Relaxed structures from a DFT study of interstitial Ru in BN (F-43m)

They can include metastable forms and reference structures, such as a clean host or a free molecule. Learned potentials proposed many of the starting structures, and made any amorphous part.

A periodic cell (B64N64Ru, charge +4), relaxed in HSE06:
129
Lattice="-7.2194 0 7.2194 0 7.2194 7.2194 -7.2194 7.2194 0" pbc="T T T"
B -3.545 3.569 0.077
B -0.041 1.747 1.768
B -3.602 1.798 1.806
B -5.403 3.615 1.818
B -1.808 3.577 1.813
B -7.216 5.413 1.812
B -3.596 5.418 1.839
B -5.427 7.201 1.807
N -2.709 2.691 2.708
N -4.503 4.512 2.714
N -6.318 6.307 2.708
N -8.138 8.093 2.7
B -0.115 3.514 3.523
B -5.497 8.918 3.529
B -3.579 0.049 3.585
B -5.412 1.819 3.616
B -1.821 1.784 3.593
B -7.209 3.615 3.625
B -3.61 3.604 3.615
B -5.411 5.408 3.616
B -1.819 5.41 3.62
B -8.971 5.452 3.643
B -7.221 7.201 3.6
B -3.612 7.205 3.621
N -4.508 2.704 4.518
N -6.312 4.512 4.523
N -2.706 4.507 4.513
N -8.09 6.344 4.534
N -4.511 6.314 4.515
N -9.91 8.13 4.532
N -6.331 8.102 4.501
N -8.147 9.898 4.498
B -5.721 10.537 5.22
B -7.221 1.798 5.428
B -3.605 1.819 5.423
B -5.412 3.604 5.417
B -1.82 3.61 5.415
B -7.188 5.418 5.431
B -3.611 5.409 5.417
B -0.052 5.433 5.439
B -5.405 7.206 5.416
B -1.81 7.212 5.428
B -8.961 7.275 5.431
B -7.255 8.987 5.394
B -3.581 8.979 5.446
B -5.44 0.048 5.453
B -8.951 3.569 5.486
B -10.352 5.37 5.898
N -6.318 2.691 6.317
N -4.513 4.507 6.319
N -6.303 6.323 6.327
N -2.709 6.312 6.317
N -11.714 8.131 6.337
N -4.508 8.123 6.315
N -8.092 8.154 6.335
N -9.921 9.932 6.324
N -6.328 9.92 6.33
N -8.125 11.731 6.316
N -8.075 4.507 6.367
N -9.79 6.48 6.455
B -5.434 1.784 7.208
B -7.214 3.577 7.219
B -3.612 3.61 7.207
B -5.407 5.41 7.207
B -1.809 5.416 7.22
B -7.187 7.236 7.229
B -3.601 7.212 7.218
B -5.386 9.018 7.234
B -1.8 8.989 7.229
B -9.011 9.055 7.235
B -7.226 10.858 7.238
B -7.228 14.419 7.222
B -8.923 5.41 7.324
B -12.603 5.452 7.277
B -10.816 7.275 7.286
N -8.131 2.679 8.115
N -6.335 4.492 8.103
N -4.512 6.317 8.117
N -13.545 8.093 8.109
N -6.3 8.138 8.126
N -2.709 8.103 8.125
N -11.747 9.899 8.099
N -8.111 9.95 8.134
N -4.5 9.926 8.128
N -9.929 11.73 8.12
N -6.296 11.737 8.12
N -8.124 13.52 8.122
N -9.878 4.506 8.17
N -11.711 6.345 8.156
N -8.088 6.34 8.156
N -9.91 8.153 8.153
B -5.503 3.515 8.913
B -7.261 5.388 8.985
B -3.591 5.432 8.974
B -5.394 7.241 9.002
B -10.85 8.986 8.992
B -7.207 9.044 9.04
B -9.01 10.857 9.021
B -9.027 14.418 9.021
B -9.017 7.236 9.06
N -11.801 11.682 9.798
N -8.141 4.492 9.91
N -9.917 6.323 9.942
N -6.351 6.345 9.894
N -11.744 8.102 9.914
N -8.119 8.137 9.945
N -4.514 8.13 9.921
N -13.584 9.872 9.88
N -9.918 9.918 9.916
N -6.311 9.937 9.935
N -8.126 11.736 9.949
N -9.943 13.51 9.951
B -5.764 5.218 10.48
B -11.024 10.542 10.528
B -7.243 7.241 10.854
B -9.013 9.017 10.861
N -8.126 6.316 11.734
N -9.93 8.123 11.737
N -6.322 8.129 11.733
N -11.792 9.85 11.673
N -8.117 9.925 11.746
N -13.664 11.676 11.662
Ru -11.646 11.919 11.823
N -11.685 13.751 11.783
N -9.733 11.877 11.969
N -8.12 8.103 13.537
N -9.92 9.912 13.545
N -13.514 13.511 13.524
N -11.499 11.877 13.733

A periodic cell (B64N64Ru, charge +3, net moment 1 μB), relaxed in HSE06:
129
Lattice="-7.2194 0 7.2194 0 7.2194 7.2194 -7.2194 7.2194 0" pbc="T T T"
B -3.553 3.579 0.069
B -3.605 1.799 1.808
B -0.038 1.752 1.771
B -5.404 3.613 1.816
B -1.809 3.583 1.812
B -7.215 5.412 1.813
B -3.596 5.418 1.834
B -5.424 7.201 1.806
N -2.71 2.694 2.708
N -4.504 4.512 2.713
N -6.317 6.307 2.708
N -8.136 8.096 2.701
B -0.107 3.525 3.531
B -5.491 8.919 3.534
B -3.582 0.047 3.601
B -5.412 1.816 3.616
B -1.82 1.787 3.599
B -7.212 3.613 3.624
B -3.61 3.604 3.615
B -5.412 5.407 3.615
B -1.817 5.41 3.619
B -7.222 7.201 3.603
B -3.61 7.205 3.619
B -8.978 5.452 3.654
N -4.508 2.705 4.518
N -6.313 4.512 4.522
N -2.706 4.508 4.514
N -8.088 6.347 4.532
N -4.511 6.314 4.515
N -9.906 8.136 4.525
N -6.332 8.1 4.502
N -8.145 9.901 4.499
B -5.717 10.535 5.232
B -5.425 0.046 5.446
B -7.22 1.799 5.424
B -5.413 3.604 5.417
B -1.818 3.609 5.417
B -7.194 5.418 5.431
B -3.61 5.409 5.418
B -0.046 5.431 5.438
B -5.408 7.205 5.417
B -1.807 7.212 5.428
B -8.967 7.276 5.432
B -10.824 9.036 5.423
B -7.255 8.986 5.399
B -3.586 8.976 5.442
B -8.959 3.579 5.475
B -10.393 5.392 5.856
N -6.318 2.694 6.317
N -4.512 4.508 6.32
N -6.304 6.322 6.328
N -2.708 6.311 6.318
N -11.721 8.137 6.339
N -4.509 8.118 6.318
N -8.094 8.151 6.335
N -9.921 9.932 6.324
N -6.334 9.91 6.335
N -8.125 11.73 6.319
N -8.077 4.507 6.364
N -9.801 6.476 6.445
B -5.428 1.787 7.208
B -7.215 3.584 7.219
B -3.611 3.608 7.21
B -5.409 5.41 7.21
B -1.807 5.415 7.222
B -7.191 7.235 7.231
B -3.601 7.212 7.221
B -5.387 9.016 7.237
B -1.802 8.994 7.227
B -9.011 9.053 7.236
B -7.224 10.857 7.24
B -7.223 14.418 7.22
B -8.937 5.416 7.311
B -12.593 5.452 7.269
B -10.816 7.276 7.28
N -8.131 2.683 8.115
N -6.334 4.494 8.104
N -4.511 6.316 8.119
N -13.544 8.096 8.109
N -6.302 8.136 8.128
N -2.709 8.104 8.126
N -11.745 9.901 8.1
N -8.111 9.948 8.134
N -4.5 9.924 8.128
N -9.927 11.73 8.121
N -6.295 11.736 8.12
N -8.123 13.521 8.123
N -9.881 4.507 8.168
N -11.714 6.347 8.157
N -8.093 6.338 8.152
N -9.91 8.151 8.151
B -5.495 3.526 8.921
B -7.259 5.394 8.988
B -3.591 5.43 8.981
B -5.393 7.242 9.008
B -10.847 8.986 8.992
B -7.206 9.043 9.041
B -9.008 10.856 9.023
B -9.028 14.418 9.025
B -9.016 7.235 9.056
N -11.798 11.679 9.789
N -8.141 4.495 9.91
N -9.917 6.323 9.941
N -6.355 6.345 9.891
N -11.743 8.099 9.913
N -8.117 8.136 9.944
N -4.511 8.131 9.922
N -13.58 9.877 9.884
N -9.912 9.91 9.911
N -6.311 9.936 9.935
N -8.125 11.735 9.95
N -9.941 13.512 9.951
B -5.73 5.254 10.515
B -11.009 10.541 10.535
B -7.239 7.243 10.855
B -9.01 9.015 10.861
N -8.126 6.316 11.735
N -9.927 8.118 11.737
N -6.323 8.131 11.736
N -11.79 9.814 11.675
N -8.117 9.924 11.745
N -13.676 11.677 11.666
Ru -11.66 11.855 11.81
N -11.692 13.747 11.774
N -9.733 11.878 11.963
N -8.12 8.104 13.537
N -9.923 9.913 13.542
N -13.513 13.512 13.524
N -11.503 11.876 13.733

A periodic cell (B64N64Ru, charge +3, net moment 1 μB), relaxed in DD-RSH-CAM:
129
Lattice="-7.2194 0 7.2194 0 7.2194 7.2194 -7.2194 7.2194 0" pbc="T T T"
B -3.554 3.579 0.069
B -3.605 1.799 1.808
B -0.038 1.753 1.771
B -5.404 3.613 1.816
B -1.809 3.584 1.813
B -7.215 5.412 1.813
B -3.596 5.418 1.834
B -5.424 7.201 1.806
N -2.709 2.694 2.708
N -4.504 4.512 2.713
N -6.317 6.307 2.708
N -8.136 8.096 2.701
B -0.107 3.524 3.532
B -5.491 8.92 3.535
B -3.581 0.051 3.6
B -5.412 1.816 3.616
B -1.82 1.787 3.6
B -7.212 3.613 3.624
B -3.61 3.604 3.614
B -5.412 5.407 3.616
B -1.817 5.41 3.619
B -7.222 7.202 3.603
B -3.611 7.205 3.62
B -8.978 5.452 3.657
N -4.508 2.706 4.517
N -6.313 4.512 4.522
N -2.706 4.508 4.514
N -8.088 6.347 4.531
N -4.51 6.314 4.515
N -9.906 8.137 4.524
N -6.332 8.1 4.501
N -8.145 9.901 4.499
B -5.716 10.537 5.233
B -5.427 0.05 5.447
B -7.22 1.799 5.423
B -3.605 1.817 5.423
B -5.413 3.604 5.417
B -1.818 3.609 5.417
B -7.193 5.418 5.431
B -3.61 5.409 5.418
B -0.047 5.432 5.439
B -5.407 7.205 5.417
B -1.807 7.212 5.428
B -8.968 7.275 5.432
B -7.256 8.985 5.399
B -3.585 8.976 5.443
B -8.96 3.58 5.474
B -10.388 5.382 5.86
N -6.318 2.694 6.317
N -4.512 4.508 6.32
N -6.304 6.322 6.327
N -2.708 6.311 6.318
N -11.721 8.137 6.339
N -8.095 8.15 6.334
N -4.508 8.118 6.318
N -9.921 9.932 6.324
N -6.334 9.91 6.333
N -8.124 11.731 6.319
N -8.077 4.506 6.364
N -9.804 6.474 6.441
B -5.428 1.787 7.208
B -7.215 3.584 7.219
B -3.611 3.609 7.21
B -5.409 5.41 7.21
B -1.806 5.416 7.222
B -7.191 7.234 7.23
B -3.6 7.212 7.221
B -5.386 9.015 7.237
B -1.801 8.994 7.227
B -9.012 9.053 7.235
B -7.223 10.857 7.24
B -7.223 14.419 7.22
B -8.935 5.415 7.312
B -12.59 5.452 7.269
B -10.816 7.274 7.279
N -8.13 2.683 8.115
N -6.334 4.493 8.104
N -4.51 6.316 8.119
N -13.544 8.096 8.109
N -6.302 8.135 8.127
N -2.708 8.105 8.126
N -11.746 9.901 8.1
N -8.111 9.948 8.134
N -4.5 9.924 8.128
N -9.927 11.73 8.121
N -6.295 11.736 8.12
N -8.123 13.521 8.123
N -9.881 4.506 8.169
N -11.714 6.347 8.157
N -8.093 6.337 8.152
N -9.911 8.15 8.15
B -5.494 3.525 8.921
B -7.259 5.393 8.988
B -3.59 5.431 8.981
B -5.393 7.242 9.007
B -10.848 8.985 8.991
B -7.206 9.043 9.041
B -9.008 10.857 9.024
B -9.028 14.419 9.025
B -9.017 7.234 9.056
N -11.797 11.678 9.79
N -8.141 4.493 9.911
N -9.918 6.322 9.941
N -6.353 6.343 9.892
N -11.744 8.1 9.913
N -8.118 8.135 9.944
N -4.511 8.132 9.921
N -13.58 9.876 9.884
N -9.914 9.91 9.911
N -6.311 9.936 9.935
N -8.126 11.736 9.95
N -9.941 13.513 9.952
B -5.733 5.248 10.512
B -11.008 10.542 10.537
B -7.239 7.242 10.856
B -9.01 9.015 10.861
N -8.125 6.316 11.735
N -9.927 8.118 11.737
N -6.324 8.131 11.736
N -11.789 9.818 11.676
N -8.117 9.924 11.746
N -13.674 11.676 11.667
Ru -11.662 11.86 11.808
N -11.693 13.753 11.772
N -9.735 11.877 11.963
N -8.12 8.105 13.537
N -9.922 9.913 13.542
N -13.512 13.513 13.524
N -11.502 11.875 13.731

A periodic cell (B64N64Ru, charge +2), relaxed in DD-RSH-CAM:
129
Lattice="-7.2194 0 7.2194 0 7.2194 7.2194 -7.2194 7.2194 0" pbc="T T T"
B -1.775 1.779 0.031
B -7.209 7.221 0.013
B -3.58 3.547 0.071
B -5.429 5.45 0.059
B -3.594 1.811 1.806
B -5.412 3.608 1.82
B -1.788 3.593 1.828
B -7.216 5.42 1.818
B -3.605 5.404 1.824
B -9 7.222 1.808
B -5.412 7.212 1.813
B -7.202 9.022 1.819
N -2.699 2.702 2.713
N -4.509 4.506 2.711
N -6.311 6.312 2.714
N -8.107 8.121 2.714
B -3.579 0.054 3.568
B -5.414 1.817 3.604
B -7.204 3.605 3.617
B -3.605 3.604 3.617
B -8.977 5.423 3.6
B -5.409 5.409 3.617
B -1.804 5.404 3.62
B -7.207 7.217 3.611
B -3.6 7.196 3.615
B -9.026 9.013 3.614
B -5.393 8.979 3.588
B -7.259 10.791 3.632
N -4.511 2.702 4.511
N -6.312 4.505 4.516
N -2.706 4.505 4.518
N -8.112 6.313 4.514
N -4.506 6.311 4.516
N -9.924 8.118 4.508
N -6.309 8.118 4.515
N -8.147 9.895 4.522
B -7.202 1.794 5.429
B -3.613 1.8 5.415
B -5.407 3.604 5.42
B -7.204 5.407 5.418
B -3.605 5.409 5.421
B -9.013 7.222 5.4
B -5.409 7.211 5.416
B -1.789 7.199 5.43
B -7.253 8.984 5.411
B -9.043 10.819 5.428
B -8.934 3.536 5.482
B -0.056 5.432 5.456
B -3.57 8.952 5.462
B -10.568 5.271 5.709
B -5.749 10.841 5.652
N -6.306 2.699 6.323
N -8.096 4.492 6.337
N -4.511 4.511 6.319
N -9.896 6.333 6.348
N -6.318 6.317 6.311
N -2.7 6.313 6.322
N -11.734 8.109 6.305
N -8.136 8.106 6.314
N -4.504 8.112 6.326
N -9.937 9.919 6.322
N -6.369 9.845 6.396
N -8.155 11.731 6.352
B -7.204 3.596 7.229
B -3.613 3.61 7.223
B -5.415 5.421 7.204
B -10.849 7.227 7.234
B -7.227 7.211 7.209
B -3.595 7.224 7.211
B -12.631 9.02 7.224
B -9.04 9.019 7.217
B -5.404 8.998 7.244
B -9.032 12.636 7.234
B -8.983 5.386 7.265
B -7.274 10.836 7.276
N -8.103 2.698 8.138
N -9.909 4.492 8.144
N -6.34 4.517 8.098
N -11.73 6.318 8.137
N -8.136 6.311 8.114
N -4.503 6.356 8.08
N -13.525 8.119 8.131
N -9.937 8.114 8.115
N -6.329 8.132 8.106
N -2.691 8.116 8.13
N -11.732 9.933 8.13
N -8.137 9.923 8.132
N -4.507 9.911 8.136
N -9.924 11.735 8.122
N -6.326 11.732 8.138
N -8.111 13.535 8.128
B -5.444 3.644 8.992
B -7.256 5.408 8.996
B -3.578 5.457 8.966
B -9.039 7.21 9.024
B -5.41 7.289 8.953
B -10.841 8.999 9.005
B -7.225 9.03 9.028
B -9.009 10.841 9.015
N -11.846 11.929 9.737
N -6.439 6.401 9.839
N -8.116 4.504 9.938
N -9.921 6.305 9.93
N -11.723 8.095 9.913
N -8.131 8.12 9.921
N -4.504 8.158 9.888
N -9.868 9.883 9.876
N -6.32 9.927 9.925
N -8.113 11.727 9.93
N -9.91 13.535 9.926
N -13.511 9.942 9.95
B -5.343 5.808 10.432
B -7.255 7.246 10.832
B -8.972 8.966 10.849
B -10.54 10.471 10.954
N -11.841 13.708 11.536
N -8.123 6.315 11.738
N -9.894 8.084 11.746
N -6.339 8.14 11.724
N -11.598 9.75 11.672
N -8.094 9.898 11.747
Ru -11.78 11.744 11.675
N -9.781 11.669 11.786
N -13.718 11.62 11.89
B -5.444 7.249 12.599
N -8.105 8.11 13.548
N -13.525 13.53 13.531
N -9.902 9.896 13.565
N -11.711 11.721 13.686

A periodic cell (B64N64Ru, charge +1, net moment 1 μB), relaxed in DD-RSH-CAM:
129
Lattice="-7.2194 0 7.2194 0 7.2194 7.2194 -7.2194 7.2194 0" pbc="T T T"
B -1.787 1.791 0.021
B -3.594 3.579 0.046
B -5.453 5.45 0.053
B -3.603 1.82 1.8
B -5.42 3.612 1.815
B -1.797 3.605 1.826
B -7.223 5.424 1.815
B -3.611 5.409 1.818
B -9.009 7.231 1.803
B -5.414 7.219 1.806
N -2.704 2.708 2.711
N -4.517 4.512 2.709
N -6.317 6.321 2.71
N -8.112 8.13 2.709
B -3.589 0.057 3.566
B -1.81 1.801 3.612
B -7.211 3.609 3.611
B -3.611 3.61 3.612
B -8.986 5.421 3.584
B -5.415 5.416 3.611
B -1.806 5.411 3.614
B -7.212 7.227 3.609
B -3.603 7.205 3.608
B -7.248 10.805 3.643
N -4.517 2.708 4.506
N -6.317 4.511 4.509
N -2.711 4.512 4.513
N -8.118 6.317 4.506
N -4.511 6.318 4.51
N -9.929 8.124 4.502
N -6.31 8.128 4.511
N -8.148 9.904 4.52
B -7.209 1.801 5.419
B -3.618 1.802 5.408
B -5.413 3.609 5.414
B -1.825 3.606 5.424
B -7.211 5.412 5.413
B -3.61 5.417 5.415
B -0.054 5.439 5.449
B -9.03 7.22 5.401
B -5.414 7.223 5.411
B -1.794 7.208 5.422
B -7.251 8.994 5.414
B -3.577 8.969 5.449
B -8.954 3.558 5.473
B -5.741 10.904 5.728
B -10.466 5.137 5.794
N -6.31 2.704 6.317
N -8.092 4.5 6.329
N -4.516 4.518 6.313
N -6.323 6.324 6.305
N -2.706 6.322 6.316
N -11.739 8.113 6.297
N -8.142 8.109 6.309
N -4.51 8.121 6.318
N -9.942 9.924 6.315
N -8.161 11.738 6.348
N -9.891 6.338 6.351
N -6.383 9.847 6.393
B -7.215 0.011 7.225
B -5.415 1.805 7.217
B -7.21 3.607 7.221
B -3.617 3.615 7.217
B -9.009 5.397 7.245
B -5.421 5.429 7.199
B -1.817 5.424 7.228
B -10.847 7.219 7.215
B -7.234 7.215 7.206
B -3.602 7.236 7.204
B -9.045 9.018 7.21
B -5.414 9.008 7.24
B -7.278 10.835 7.272
N -8.109 2.708 8.133
N -6.342 4.524 8.093
N -11.738 6.321 8.129
N -8.135 6.316 8.114
N -4.509 6.364 8.073
N -13.53 8.128 8.126
N -9.941 8.114 8.106
N -6.335 8.136 8.102
N -2.697 8.125 8.123
N -11.735 9.938 8.122
N -8.145 9.925 8.126
N -4.514 9.914 8.136
N -9.928 11.741 8.114
N -6.343 11.739 8.146
N -8.118 13.544 8.123
N -9.92 4.502 8.153
B -5.444 3.653 8.991
B -7.26 5.417 8.992
B -3.585 5.464 8.962
B -9.041 7.213 9.015
B -5.418 7.294 8.951
B -14.425 9.034 9.036
B -10.841 9.003 8.997
B -7.23 9.033 9.022
B -9.014 10.842 9.007
N -11.843 11.932 9.732
N -6.441 6.405 9.834
N -8.117 4.512 9.938
N -9.927 6.311 9.925
N -11.725 8.103 9.907
N -8.135 8.124 9.915
N -4.509 8.166 9.881
N -9.871 9.883 9.862
N -6.326 9.932 9.92
N -13.512 9.952 9.948
N -8.114 11.733 9.917
N -9.914 13.545 9.915
B -5.349 5.808 10.439
B -7.258 7.251 10.825
B -12.605 9 10.81
B -8.978 8.974 10.839
B -5.421 9.04 10.817
B -10.531 10.503 10.939
N -11.852 13.722 11.52
N -8.129 6.322 11.732
N -9.897 8.089 11.738
N -6.345 8.147 11.718
N -11.586 9.774 11.664
N -8.095 9.902 11.739
N -9.77 11.653 11.716
Ru -11.764 11.78 11.683
N -13.705 11.636 11.896
B -5.443 7.249 12.588
N -8.112 8.119 13.542
N -13.538 13.546 13.528
N -9.911 9.896 13.556
N -11.82 11.682 13.695

A periodic cell (B64N64Ru), relaxed in DD-RSH-CAM:
129
Lattice="-7.2194 0 7.2194 0 7.2194 7.2194 -7.2194 7.2194 0" pbc="T T T"
B -0.009 0.015 0.005
B -1.808 1.806 0.015
B -1.803 0.025 1.797
B -1.815 3.61 1.811
B -7.231 5.419 1.816
B -3.612 5.399 1.8
B -5.413 7.213 1.799
N -2.716 2.715 2.701
N -4.517 4.507 2.7
N -6.316 6.321 2.705
N -8.115 8.136 2.705
B -3.594 0.059 3.578
B -1.82 1.811 3.601
B -7.206 3.602 3.606
B -3.616 3.61 3.599
B -8.975 5.431 3.565
B -5.41 5.41 3.601
B -1.811 5.409 3.614
B -7.208 7.23 3.604
B -3.603 7.204 3.608
B -7.249 10.808 3.648
N -4.518 2.706 4.506
N -6.31 4.511 4.505
N -2.716 4.511 4.513
N -8.107 6.323 4.497
N -4.511 6.317 4.509
N -9.926 8.132 4.499
N -6.312 8.127 4.511
N -8.156 9.904 4.518
B -7.209 1.796 5.421
B -3.619 1.8 5.406
B -8.923 3.536 5.45
B -5.411 3.607 5.412
B -1.831 3.605 5.424
B -7.198 5.414 5.409
B -3.612 5.417 5.415
B -9.017 7.232 5.396
B -5.409 7.228 5.416
B -1.801 7.21 5.424
B -7.263 8.985 5.421
B -0.063 5.435 5.459
B -3.578 8.978 5.452
B -10.245 5.083 5.761
B -5.792 10.865 5.768
N -6.305 2.701 6.319
N -8.063 4.5 6.327
N -4.515 4.516 6.315
N -6.316 6.324 6.307
N -2.712 6.321 6.317
N -9.849 6.354 6.329
N -11.737 8.11 6.301
N -8.144 8.105 6.31
N -4.512 8.123 6.323
N -9.945 9.921 6.318
N -6.429 9.805 6.401
N -8.175 11.735 6.354
B -10.587 3.938 6.9
B -7.2 3.606 7.226
B -3.618 3.613 7.22
B -5.417 5.429 7.207
B -1.824 5.425 7.232
B -10.843 7.197 7.202
B -7.227 7.216 7.217
B -3.609 7.244 7.208
B -12.632 9.02 7.22
B -9.047 9.011 7.213
B -8.974 5.425 7.268
B -5.416 9.017 7.279
B -7.295 10.825 7.286
B -5.492 12.653 7.274
N -8.113 2.713 8.129
N -9.889 4.545 8.147
N -6.33 4.521 8.106
N -11.742 6.308 8.113
N -8.111 6.324 8.125
N -4.51 6.358 8.083
N -13.533 8.13 8.126
N -9.942 8.103 8.106
N -6.35 8.111 8.116
N -2.71 8.135 8.118
N -11.733 9.934 8.126
N -8.157 9.914 8.136
N -9.932 11.74 8.119
N -8.13 13.55 8.125
N -4.597 9.864 8.182
N -6.379 11.736 8.165
B -5.433 3.651 9.007
B -7.249 5.413 9.008
B -3.586 5.463 8.971
B -9.038 7.208 9.022
B -5.421 7.284 8.97
B -14.43 9.039 9.034
B -10.839 8.996 8.999
B -7.232 9.02 9.033
B -3.651 9.064 8.995
B -9.018 10.837 9.012
B -5.416 10.794 9.014
N -11.81 11.907 9.765
N -8.12 4.51 9.94
N -9.931 6.309 9.924
N -6.424 6.383 9.86
N -11.727 8.101 9.907
N -8.137 8.113 9.924
N -4.512 8.149 9.902
N -9.874 9.88 9.869
N -6.342 9.923 9.936
N -8.115 11.734 9.914
N -9.915 13.553 9.914
N -13.513 9.953 9.952
B -5.33 5.784 10.484
B -7.256 7.24 10.836
B -12.608 9.004 10.818
B -8.982 8.973 10.84
B -5.426 9.032 10.819
B -10.568 10.532 10.918
N -11.842 13.725 11.554
N -8.135 6.317 11.737
N -9.902 8.088 11.736
N -6.348 8.14 11.728
N -11.593 9.78 11.672
N -8.081 9.9 11.727
N -9.742 11.67 11.68
Ru -11.755 11.795 11.761
N -13.71 11.629 11.911
B -5.447 7.246 12.599
N -8.12 8.124 13.543
N -9.881 9.895 13.515
N -13.564 13.554 13.537
N -12.024 11.619 13.708

A periodic cell (B64N64Ru, charge -1, net moment 1 μB), relaxed in DD-RSH-CAM:
129
Lattice="-7.2194 0 7.2194 0 7.2194 7.2194 -7.2194 7.2194 0" pbc="T T T"
B -0.167 0.169 0.172
B -5.776 5.572 0.345
B -3.617 1.84 1.785
B -3.629 5.414 1.801
B -5.435 7.245 1.831
B -1.854 0.028 1.853
N -2.705 2.733 2.704
N -4.52 4.517 2.708
N -6.34 6.327 2.729
N -8.128 8.152 2.726
B -3.545 0.042 3.53
B -5.411 1.838 3.572
B -1.788 1.838 3.618
B -3.605 3.625 3.607
B -5.421 5.419 3.612
B -1.796 5.419 3.629
B -7.228 7.235 3.62
N -4.505 2.724 4.499
N -6.318 4.511 4.508
N -2.706 4.52 4.517
N -8.12 6.318 4.507
N -4.511 6.316 4.509
N -6.312 8.121 4.507
N -9.898 8.152 4.497
N -8.107 9.946 4.519
B -5.252 0.168 5.171
B -7.21 1.806 5.417
B -3.585 1.829 5.403
B -5.411 3.612 5.409
B -10.664 5.319 5.363
B -7.219 5.414 5.411
B -3.608 5.42 5.419
B -9.018 7.225 5.404
B -5.411 7.222 5.411
B -1.821 7.242 5.431
B -7.209 9.033 5.412
B -9.023 10.834 5.426
B -0.231 5.606 5.712
N -6.314 2.71 6.308
N -8.114 4.505 6.307
N -4.51 4.512 6.313
N -9.909 6.297 6.298
N -6.313 6.316 6.31
N -2.721 6.327 6.331
N -11.708 8.15 6.277
N -8.117 8.118 6.308
N -4.506 8.12 6.309
N -9.921 9.927 6.31
N -6.296 9.92 6.296
N -8.194 11.706 6.373
B -9.029 1.829 7.219
B -5.424 1.802 7.205
B -7.217 3.612 7.219
B -9.019 5.408 7.217
B -5.411 5.415 7.216
B -10.866 7.188 7.189
B -7.216 7.218 7.212
B -3.615 7.234 7.225
B -9.027 9.008 7.21
B -5.409 9.034 7.207
B -10.827 10.82 7.213
B -7.221 10.827 7.224
B -1.852 5.424 7.277
N -8.124 2.732 8.129
N -9.927 4.521 8.114
N -6.309 4.508 8.111
N -8.116 6.31 8.11
N -4.509 6.319 8.114
N -9.935 8.091 8.098
N -6.313 8.12 8.109
N -2.724 8.15 8.127
N -11.725 9.907 8.098
N -8.126 9.899 8.113
N -4.519 9.944 8.105
N -9.938 11.719 8.125
N -11.784 6.338 8.172
N -13.56 8.187 8.169
N -6.413 11.678 8.249
N -8.25 13.58 8.247
B -7.217 1.842 9.046
B -9.023 3.635 9.029
B -7.216 5.413 9.02
B -9.024 7.201 9.015
B -5.407 7.228 9.012
B -10.825 8.995 9.001
B -7.217 9.009 9.017
B -12.618 10.807 8.999
B -9.021 10.808 9.015
B -5.431 10.825 9.035
B -10.812 12.629 9.007
B -7.295 12.636 9.092
N -8.112 4.526 9.93
N -9.924 6.308 9.922
N -6.308 6.305 9.905
N -11.727 8.105 9.914
N -8.113 8.096 9.917
N -4.502 8.16 9.884
N -13.525 9.909 9.9
N -9.903 9.889 9.894
N -6.318 9.924 9.917
N -11.672 11.704 9.856
N -8.142 11.716 9.943
N -9.916 13.548 9.911
B -5.37 5.358 10.704
B -10.822 7.207 10.821
B -7.199 7.199 10.849
B -12.613 8.993 10.798
B -9.006 8.996 10.816
B -14.401 10.825 10.817
B -10.788 10.784 10.783
B -7.219 10.819 10.827
B -9.01 12.629 10.809
N -13.344 11.537 11.525
N -11.584 13.606 11.53
N -9.913 8.103 11.722
N -6.307 8.173 11.675
N -11.662 9.816 11.656
N -8.103 9.906 11.718
N -9.848 11.694 11.657
N -8.152 6.343 11.771
B -12.526 10.687 12.529
B -10.793 8.991 12.614
B -8.993 10.796 12.618
Ru -12.767 12.834 12.948
N -11.454 11.468 13.328
N -9.876 9.884 13.53
N -8.158 8.177 13.557
N -13.984 13.572 14.012
B -10.79 10.797 14.408
